Relaxed structures: Al7GaN4P4

Shear strain was applied to Al7GaN4P4 between [010] and [001]. The strain is the decrease of the right angle between them, in hundredths of a radian. Indices refer to the conventional cell of the ordered crystal (Pm). Only the atoms relaxed in the strained cells.

Al7GaN4P4 (Pm), relaxed in PBEsol (VASP):
{"group": "Pm", "cell": {"a": 6.008, "b": 3.467, "c": 11.467, "beta": 90.56}, "sites": [["Al", "1a", 0.2952, 0, 0.5042], ["Al", "1a", 0.3326, 0, 0.0034], ["Al", "1a", 0.6683, 0, 0.7225], ["Al", "1a", 0.7092, 0, 0.2355], ["Al", "1b", 0.1278, 0.5, 0.2845], ["Al", "1b", 0.1657, 0.5, 0.7181], ["Al", "1b", 0.8523, 0.5, 0.0301], ["Ga", "1b", 0.8512, 0.5, 0.5157], ["N", "1a", 0.325, 0, 0.6713], ["N", "1b", 0.16, 0.5, 0.4545], ["N", "1b", 0.8336, 0.5, 0.6853], ["N", "1b", 0.8463, 0.5, 0.1983], ["P", "1a", 0.3253, 0, 0.2046], ["P", "1a", 0.6636, 0, 0.4371], ["P", "1a", 0.6814, 0, 0.9363], ["P", "1b", 0.1626, 0.5, 0.9187]]}

Al7GaN4P4 (Pm), +1.5% shear strain between [010] and [001], relaxed in PBEsol (VASP):
16
Lattice="-0.0004 -0.059 6.0075 3.4665 0.026 0 0.0859 11.4675 0.0002" pbc="T T T"
Al 1.76 3.268 0.768
N 1.774 5.215 0.961
Al 1.776 8.238 0.996
P 1.83 10.538 0.976
Al 3.507 5.791 1.774
Al 0.005 0.019 1.997
P 0.03 2.327 1.955
N 3.511 7.705 1.953
P 0.044 4.973 3.987
Al 3.511 8.272 4.015
P 0.098 10.697 4.093
Al 3.484 2.685 4.261
N 1.776 7.822 5.009
Al 1.743 0.308 5.119
N 1.754 2.237 5.084
Ga 1.773 5.877 5.114

Al7GaN4P4 (Pm), +3% shear strain between [010] and [001], relaxed in PBEsol (VASP):
16
Lattice="-0.0009 -0.059 6.0075 3.4665 0.052 0 0.1719 11.4675 0.0002" pbc="T T T"
Al 1.787 3.28 0.769
N 1.813 5.228 0.962
Al 1.818 8.252 0.997
P 1.927 10.551 0.972
Al 3.547 5.817 1.775
Al 0.01 0.019 1.993
P 0.06 2.327 1.957
N 3.555 7.732 1.956
P 0.088 4.974 3.987
Al 3.555 8.298 4.016
P 0.196 10.696 4.088
Al 3.502 2.712 4.262
N 1.818 7.835 5.011
Al 1.754 0.321 5.115
N 1.775 2.25 5.085
Ga 1.812 5.889 5.116

Al7GaN4P4 (Pm), +4.5% shear strain between [010] and [001], relaxed in PBEsol (VASP):
16
Lattice="-0.0013 -0.059 6.0075 3.4665 0.078 0 0.2578 11.4675 0.0002" pbc="T T T"
Al 1.813 3.292 0.771
N 1.853 5.24 0.963
Al 1.86 8.266 0.999
P 2.025 10.563 0.966
Al 3.587 5.843 1.776
Al 0.016 0.019 1.989
P 0.09 2.327 1.959
N 3.599 7.758 1.959
P 0.132 4.975 3.988
Al 3.599 8.324 4.017
P 0.294 10.695 4.083
Al 3.52 2.74 4.263
N 1.859 7.847 5.014
Al 1.764 0.334 5.11
N 1.796 2.263 5.087
Ga 1.851 5.902 5.117
